Computed properties of TiCrRu2Ir4 (P4/mmm)

TiCrRu2Ir4 was modelled from TiCrIr6 (P4/mmm) by replacing 33.3% of the Ir by Ru in an ordered pattern.

Our DFT code relaxed the cell in r2SCAN, with our DFT code's soft PAW datasets, plane waves to 500 eV, Gaussian smearing of 0.1 eV. A copy was also relaxed with the hybrid HSE06 (our DFT code) and PBEsol (our DFT code).

Computing times, on virtual CPUs of a shared AMD EPYC server
Method | k-points | One run
r2SCAN (our DFT code) | 7×7×9 | 60 s on 1 CPU
PBEsol (our DFT code) | 7×7×9 | 36 s on 1 CPU
revTPSS (VASP) | 7×7×9 | not given
HSE06 (our DFT code) | 6×6×7 | 66 s on 4 CPUs
One run is the wall time to compute the 8-atom cell from scratch, at fixed geometry with those k-points, plus any analysis of its bands, orbitals and charges, which differs between methods.

The properties listed below are for a state with no moment on Cr. HSE06 tends to make a metal's bands too wide and its moments too large, so a GGA is often nearer to measurement. The density of states is a broadened average over interpolated bands, and can be 20% or more from the value at the Fermi level itself.

Formation energy (eV/atom): r2SCAN gives −0.348, HSE06 gives −0.264, PBEsol gives −0.357
Volume per atom (Å³): r2SCAN gives 13.79, HSE06 gives 13.57, PBEsol gives 13.61
Bulk modulus (GPa): PBEsol gives 330
Density of states within 0.4 eV of E_F (states/eV per atom): r2SCAN gives 0.79, HSE06 gives 0.60, PBEsol gives 0.83
Shear modulus (GPa): PBEsol gives 191
Debye temperature from elasticity (K): PBEsol gives 473

It has no band gap in r2SCAN, and the states at the Fermi level are mainly Ir d and Ru d. It has none in HSE06 either.

At 0 K, r2SCAN finds no imaginary vibration at the zone centre, though HSE06 finds it unstable, with imaginary vibration at the zone centre (down to 88i cm⁻¹). Its r2SCAN energy of mixing from TiCrIr6 and TiCrRu6 in the P4/mmm structure is −15 meV/atom.

data_TiCrRu2Ir4
_symmetry_space_group_name_H-M 'P4/mmm'
_symmetry_Int_Tables_number 123
_cell_length_a 5.39
_cell_length_b 5.39
_cell_length_c 3.797
_cell_angle_alpha 90
_cell_angle_beta 90
_cell_angle_gamma 90
loop_
_atom_site_label
_atom_site_fract_x
_atom_site_fract_y
_atom_site_fract_z
Ti1 0 0 0
Cr1 0.5 0.5 0
Ru1 0 0.5 0
Ir1 0.2559 0.2559 0.5